Computed properties of VTaSi2 (Pmm2)

VTaSi2 was derived from TiTaSi2 (Pmm2; itself made from TiSi by substitution) by replacing Ti by V.

The geometry is from PBEsol (VASP, 500 eV cutoff) under symmetry constraints. Values from the machine-learned potential MACE-MPA-0 follow a separate relaxation.

Computing times, on virtual CPUs of a shared server
Method | k-points | One run
PBEsol (VASP) | 11×10×9 | 1.8 min on 1 CPU
SCAN (VASP) | 11×10×9 | 7.4 min on 1 CPU
MACE-MPA-0 | n/a | under 1 s on 1 CPU
One run is the wall time to compute the 4-atom cell from scratch, at fixed geometry with those k-points, plus any analysis of its bands, orbitals and charges, which differs between methods.

The density of states is a broadened average over interpolated bands, and can be 20% or more from the value at the Fermi level itself. The Fermi velocity is from interpolated bands, which at times puts it 10 to 20% too low.

data_VTaSi2
_symmetry_space_group_name_H-M 'Pmm2'
_symmetry_Int_Tables_number 25
_cell_length_a 3.058
_cell_length_b 3.944
_cell_length_c 4.736
_cell_angle_alpha 90
_cell_angle_beta 90
_cell_angle_gamma 90
loop_
_atom_site_label
_atom_site_fract_x
_atom_site_fract_y
_atom_site_fract_z
Si1 0 0.5 0.601
Si2 0.5 0.5 0.148
V1 0.5 0 0.4809
Ta1 0 0 0.9732

Property | PBEsol | MACE-MPA-0
Formation energy (eV/atom) | −0.377 | −0.315
Volume per atom (Å³) | 14.28 | 14.65
Bulk modulus (GPa) | n/a | 170
Density of states at E_F (states/eV per atom) | 0.51 | n/a
Mean Fermi velocity (10⁵ m/s) | 4.3 | n/a

It has no band gap in PBEsol, and the states at the Fermi level are mainly V d and Ta d.

At 0 K, MACE-MPA-0 finds it unstable, with imaginary vibration in a supercell of 64 atoms (down to 61i cm⁻¹).